Relaxed structures: MgZnPb2Br8

A uniaxial stress strained MgZnPb2Br8 along [010]. Positive strain is tensile. Indices refer to the conventional cell of the ordered crystal (C2/m). The atoms and the rest of the lattice relaxed, so that the only stress is the imposed one.

MgZnPb2Br8 (C2/m), relaxed in optB88-vdW (SIESTA):
{"group": "C2/m", "cell": {"a": 12.172, "b": 8.01, "c": 9.352, "beta": 128.03}, "sites": [["Br", "4i", 0.0104, 0.5, 0.7966], ["Br", "4i", 0.0115, 0, 0.8008], ["Br", "8j", 0.1893, 0.2558, 0.6331], ["Mg", "2c", 0, 0, 0.5], ["Pb", "4e", 0.25, 0.25, 0], ["Zn", "2d", 0, 0.5, 0.5]]}

MgZnPb2Br8 (C2/m), -1.5% uniaxial strain along [010], relaxed in r2SCAN+D3(BJ) (our DFT code):
{"group": "C2/m", "cell": {"a": 12.591, "b": 7.864, "c": 9.44, "beta": 128.84}, "sites": [["Br", "4i", 0.0172, 0.5, 0.796], ["Br", "4i", 0.0182, 0, 0.8007], ["Br", "8j", 0.1842, 0.2548, 0.6331], ["Mg", "2c", 0, 0, 0.5], ["Pb", "4e", 0.25, 0.25, 0], ["Zn", "2d", 0, 0.5, 0.5]]}

MgZnPb2Br8 (C2/m), -1.5% uniaxial strain along [010], relaxed in rVV10 (our DFT code):
{"group": "C2/m", "cell": {"a": 12.419, "b": 7.964, "c": 9.457, "beta": 128.16}, "sites": [["Br", "4i", 0.013, 0.5, 0.7993], ["Br", "4i", 0.0138, 0, 0.8007], ["Br", "8j", 0.1877, 0.2537, 0.6333], ["Mg", "2c", 0, 0, 0.5], ["Pb", "4e", 0.25, 0.25, 0], ["Zn", "2d", 0, 0.5, 0.5]]}

MgZnPb2Br8 (C2/m), -1.5% uniaxial strain along [010], relaxed in HSE06+D3(BJ) (our DFT code):
{"group": "C2/m", "cell": {"a": 12.279, "b": 7.804, "c": 9.296, "beta": 128.23}, "sites": [["Br", "4i", 0.0145, 0.5, 0.7979], ["Br", "4i", 0.0154, 0, 0.801], ["Br", "8j", 0.1862, 0.2541, 0.6329], ["Mg", "2c", 0, 0, 0.5], ["Pb", "4e", 0.25, 0.25, 0], ["Zn", "2d", 0, 0.5, 0.5]]}

MgZnPb2Br8 (C2/m), -3% uniaxial strain along [010], relaxed in r2SCAN+D3(BJ) (our DFT code):
{"group": "C2/m", "cell": {"a": 12.63, "b": 7.745, "c": 9.44, "beta": 128.6}, "sites": [["Br", "4i", 0.0168, 0.5, 0.797], ["Br", "4i", 0.0176, 0, 0.8011], ["Br", "8j", 0.184, 0.2548, 0.6328], ["Mg", "2c", 0, 0, 0.5], ["Pb", "4e", 0.25, 0.25, 0], ["Zn", "2d", 0, 0.5, 0.5]]}

MgZnPb2Br8 (C2/m), -3% uniaxial strain along [010], relaxed in rVV10 (our DFT code):
{"group": "C2/m", "cell": {"a": 12.469, "b": 7.843, "c": 9.461, "beta": 127.93}, "sites": [["Br", "4i", 0.0126, 0.5, 0.8005], ["Br", "4i", 0.0134, 0, 0.801], ["Br", "8j", 0.1875, 0.2537, 0.633], ["Mg", "2c", 0, 0, 0.5], ["Pb", "4e", 0.25, 0.25, 0], ["Zn", "2d", 0, 0.5, 0.5]]}

MgZnPb2Br8 (C2/m), -3% uniaxial strain along [010], relaxed in HSE06+D3(BJ) (our DFT code):
{"group": "C2/m", "cell": {"a": 12.323, "b": 7.686, "c": 9.295, "beta": 127.98}, "sites": [["Br", "4i", 0.0141, 0.5, 0.7988], ["Br", "4i", 0.0149, 0, 0.8014], ["Br", "8j", 0.186, 0.2541, 0.6327], ["Mg", "2c", 0, 0, 0.5], ["Pb", "4e", 0.25, 0.25, 0], ["Zn", "2d", 0, 0.5, 0.5]]}

MgZnPb2Br8 (C2/m), -4.5% uniaxial strain along [010], relaxed in r2SCAN+D3(BJ) (our DFT code):
{"group": "C2/m", "cell": {"a": 12.671, "b": 7.625, "c": 9.441, "beta": 128.38}, "sites": [["Br", "4i", 0.0163, 0.5, 0.7978], ["Br", "4i", 0.0171, 0, 0.8013], ["Br", "8j", 0.184, 0.2547, 0.6327], ["Mg", "2c", 0, 0, 0.5], ["Pb", "4e", 0.25, 0.25, 0], ["Zn", "2d", 0, 0.5, 0.5]]}

MgZnPb2Br8 (C2/m), -4.5% uniaxial strain along [010], relaxed in rVV10 (our DFT code):
{"group": "C2/m", "cell": {"a": 12.519, "b": 7.722, "c": 9.464, "beta": 127.7}, "sites": [["Br", "4i", 0.0123, 0.5, 0.8014], ["Br", "4i", 0.0129, 0, 0.8014], ["Br", "8j", 0.1873, 0.2536, 0.6329], ["Mg", "2c", 0, 0, 0.5], ["Pb", "4e", 0.25, 0.25, 0], ["Zn", "2d", 0, 0.5, 0.5]]}

MgZnPb2Br8 (C2/m), -4.5% uniaxial strain along [010], relaxed in HSE06+D3(BJ) (our DFT code):
{"group": "C2/m", "cell": {"a": 12.369, "b": 7.567, "c": 9.294, "beta": 127.76}, "sites": [["Br", "4i", 0.0137, 0.5, 0.7996], ["Br", "4i", 0.0144, 0, 0.8017], ["Br", "8j", 0.186, 0.254, 0.6325], ["Mg", "2c", 0, 0, 0.5], ["Pb", "4e", 0.25, 0.25, 0], ["Zn", "2d", 0, 0.5, 0.5]]}

MgZnPb2Br8 (C2/m), -4.5% uniaxial strain along [010], relaxed in optB88-vdW (SIESTA):
{"group": "C2/m", "cell": {"a": 12.345, "b": 7.649, "c": 9.354, "beta": 127.32}, "sites": [["Br", "4i", 0.0097, 0.5, 0.7979], ["Br", "4i", 0.0105, 0, 0.8019], ["Br", "8j", 0.189, 0.2549, 0.6325], ["Mg", "2c", 0, 0, 0.5], ["Pb", "4e", 0.25, 0.25, 0], ["Zn", "2d", 0, 0.5, 0.5]]}

MgZnPb2Br8 (C2/m), -4.5% uniaxial strain along [010], other dimensions held, relaxed in r2SCAN+D3(BJ) (our DFT code):
{"group": "C2/m", "cell": {"a": 12.553, "b": 7.625, "c": 9.442, "beta": 129.11}, "sites": [["Br", "4i", 0.0129, 0.5, 0.7949], ["Br", "4i", 0.0137, 0, 0.798], ["Br", "8j", 0.1869, 0.2546, 0.6356], ["Mg", "2c", 0, 0, 0.5], ["Pb", "4e", 0.25, 0.25, 0], ["Zn", "2d", 0, 0.5, 0.5]]}

MgZnPb2Br8 (C2/m), -4.5% uniaxial strain along [010], other dimensions held, relaxed in rVV10 (our DFT code):
{"group": "C2/m", "cell": {"a": 12.374, "b": 7.722, "c": 9.457, "beta": 128.44}, "sites": [["Br", "4i", 0.0087, 0.5, 0.7986], ["Br", "4i", 0.0094, 0, 0.7981], ["Br", "8j", 0.1903, 0.2536, 0.6357], ["Mg", "2c", 0, 0, 0.5], ["Pb", "4e", 0.25, 0.25, 0], ["Zn", "2d", 0, 0.5, 0.5]]}

MgZnPb2Br8 (C2/m), -4.5% uniaxial strain along [010], other dimensions held, relaxed in HSE06+D3(BJ) (our DFT code):
{"group": "C2/m", "cell": {"a": 12.235, "b": 7.567, "c": 9.298, "beta": 128.49}, "sites": [["Br", "4i", 0.0102, 0.5, 0.7963], ["Br", "4i", 0.0109, 0, 0.7983], ["Br", "8j", 0.189, 0.2539, 0.6356], ["Mg", "2c", 0, 0, 0.5], ["Pb", "4e", 0.25, 0.25, 0], ["Zn", "2d", 0, 0.5, 0.5]]}
